Relaxed structures: MgZrPdAg

One point defect at a time was put into MgZrPdAg: Mg vacancy; Mg-on-Zr antisite; Ag-on-Zr antisite. The perfect cell has 32 atoms. Its lattice was held, and the atoms relaxed.

MgZrPdAg (F-43m), relaxed in r2SCAN+D3(BJ):
{"group": "F-43m", "cell": {"a": 6.576}, "sites": [["Ag", "4c", 0.25, 0.25, 0.25], ["Mg", "4a", 0, 0, 0], ["Pd", "4d", 0.25, 0.25, 0.75], ["Zr", "4b", 0, 0, 0.5]]}

A neutral Mg vacancy in MgZrPdAg (F-43m), 32-atom cell, relaxed in r2SCAN:
{"group": "F-43m", "cell": {"a": 13.238}, "sites": [["Ag", "16e", 0.1232, 0.1232, 0.3768], ["Ag", "16e", 0.1233, 0.1233, 0.8767], ["Mg", "4b", 0, 0, 0.5], ["Mg", "24g", 0.0007, 0.25, 0.75], ["Pd", "16e", 0.1235, 0.1235, 0.6235], ["Pd", "16e", 0.1269, 0.1269, 0.1269], ["Zr", "4c", 0.25, 0.25, 0.25], ["Zr", "4d", 0.25, 0.25, 0.75], ["Zr", "24f", 0, 0, 0.247]]}

A neutral Mg vacancy in MgZrPdAg (F-43m), 32-atom cell, relaxed in PBEsol:
{"group": "F-43m", "cell": {"a": 13.139}, "sites": [["Ag", "16e", 0.1227, 0.1227, 0.8773], ["Ag", "16e", 0.1234, 0.1234, 0.3766], ["Mg", "4b", 0, 0, 0.5], ["Mg", "24g", 0.0007, 0.25, 0.75], ["Pd", "16e", 0.1236, 0.1236, 0.6236], ["Pd", "16e", 0.126, 0.126, 0.126], ["Zr", "4c", 0.25, 0.25, 0.25], ["Zr", "4d", 0.25, 0.25, 0.75], ["Zr", "24f", 0, 0, 0.2472]]}

A neutral Mg vacancy in MgZrPdAg (F-43m), 32-atom cell, relaxed in r2SCAN+D3(BJ):
{"group": "F-43m", "cell": {"a": 13.152}, "sites": [["Ag", "16e", 0.123, 0.123, 0.877], ["Ag", "16e", 0.1233, 0.1233, 0.3767], ["Mg", "4b", 0, 0, 0.5], ["Mg", "24g", 0.0007, 0.25, 0.75], ["Pd", "16e", 0.1237, 0.1237, 0.6237], ["Pd", "16e", 0.1264, 0.1264, 0.1264], ["Zr", "4c", 0.25, 0.25, 0.25], ["Zr", "4d", 0.25, 0.25, 0.75], ["Zr", "24f", 0, 0, 0.247]]}

A neutral Mg-on-Zr antisite in MgZrPdAg (F-43m), 32-atom cell, relaxed in r2SCAN:
{"group": "F-43m", "cell": {"a": 13.238}, "sites": [["Ag", "16e", 0.1245, 0.1245, 0.3755], ["Ag", "16e", 0.1282, 0.1282, 0.8718], ["Mg", "4a", 0, 0, 0], ["Mg", "4b", 0, 0, 0.5], ["Mg", "4d", 0.25, 0.25, 0.75], ["Mg", "24g", 0.0002, 0.25, 0.75], ["Pd", "16e", 0.1217, 0.1217, 0.6217], ["Pd", "16e", 0.124, 0.124, 0.124], ["Zr", "4c", 0.25, 0.25, 0.25], ["Zr", "24f", 0, 0, 0.2489]]}

A neutral Mg-on-Zr antisite in MgZrPdAg (F-43m), 32-atom cell, relaxed in PBEsol:
{"group": "F-43m", "cell": {"a": 13.139}, "sites": [["Ag", "16e", 0.1246, 0.1246, 0.3754], ["Ag", "16e", 0.1276, 0.1276, 0.8724], ["Mg", "4a", 0, 0, 0], ["Mg", "4b", 0, 0, 0.5], ["Mg", "4d", 0.25, 0.25, 0.75], ["Mg", "24g", 0, 0.25, 0.25], ["Pd", "16e", 0.1219, 0.1219, 0.6219], ["Pd", "16e", 0.1241, 0.1241, 0.1241], ["Zr", "4c", 0.25, 0.25, 0.25], ["Zr", "24f", 0, 0, 0.2491]]}

A neutral Mg-on-Zr antisite in MgZrPdAg (F-43m), 32-atom cell, relaxed in r2SCAN+D3(BJ):
{"group": "F-43m", "cell": {"a": 13.152}, "sites": [["Ag", "16e", 0.1245, 0.1245, 0.3755], ["Ag", "16e", 0.1286, 0.1286, 0.8714], ["Mg", "4a", 0, 0, 0], ["Mg", "4b", 0, 0, 0.5], ["Mg", "4d", 0.25, 0.25, 0.75], ["Mg", "24g", 0.0002, 0.25, 0.75], ["Pd", "16e", 0.1223, 0.1223, 0.6223], ["Pd", "16e", 0.1241, 0.1241, 0.1241], ["Zr", "4c", 0.25, 0.25, 0.25], ["Zr", "24f", 0, 0, 0.2488]]}

A neutral Ag-on-Zr antisite in MgZrPdAg (F-43m), 32-atom cell, relaxed in r2SCAN:
{"group": "F-43m", "cell": {"a": 13.238}, "sites": [["Ag", "4d", 0.25, 0.25, 0.75], ["Ag", "16e", 0.1251, 0.1251, 0.3749], ["Ag", "16e", 0.1276, 0.1276, 0.8724], ["Mg", "4a", 0, 0, 0], ["Mg", "4b", 0, 0, 0.5], ["Mg", "24g", 0.0023, 0.25, 0.75], ["Pd", "16e", 0.1205, 0.1205, 0.6205], ["Pd", "16e", 0.1247, 0.1247, 0.1247], ["Zr", "4c", 0.25, 0.25, 0.25], ["Zr", "24f", 0, 0, 0.2491]]}

A neutral Ag-on-Zr antisite in MgZrPdAg (F-43m), 32-atom cell, relaxed in PBEsol:
{"group": "F-43m", "cell": {"a": 13.139}, "sites": [["Ag", "4d", 0.25, 0.25, 0.75], ["Ag", "16e", 0.1252, 0.1252, 0.3748], ["Ag", "16e", 0.1272, 0.1272, 0.8728], ["Mg", "4a", 0, 0, 0], ["Mg", "4b", 0, 0, 0.5], ["Mg", "24g", 0.0026, 0.25, 0.75], ["Pd", "16e", 0.121, 0.121, 0.621], ["Pd", "16e", 0.1248, 0.1248, 0.1248], ["Zr", "4c", 0.25, 0.25, 0.25], ["Zr", "24f", 0, 0, 0.2493]]}

A neutral Ag-on-Zr antisite in MgZrPdAg (F-43m), 32-atom cell, relaxed in r2SCAN+D3(BJ):
{"group": "F-43m", "cell": {"a": 13.152}, "sites": [["Ag", "4d", 0.25, 0.25, 0.75], ["Ag", "16e", 0.1251, 0.1251, 0.3749], ["Ag", "16e", 0.1277, 0.1277, 0.8723], ["Mg", "4a", 0, 0, 0], ["Mg", "4b", 0, 0, 0.5], ["Mg", "24g", 0.0023, 0.25, 0.75], ["Pd", "16e", 0.121, 0.121, 0.621], ["Pd", "16e", 0.1247, 0.1247, 0.1247], ["Zr", "4c", 0.25, 0.25, 0.25], ["Zr", "24f", 0, 0, 0.2491]]}
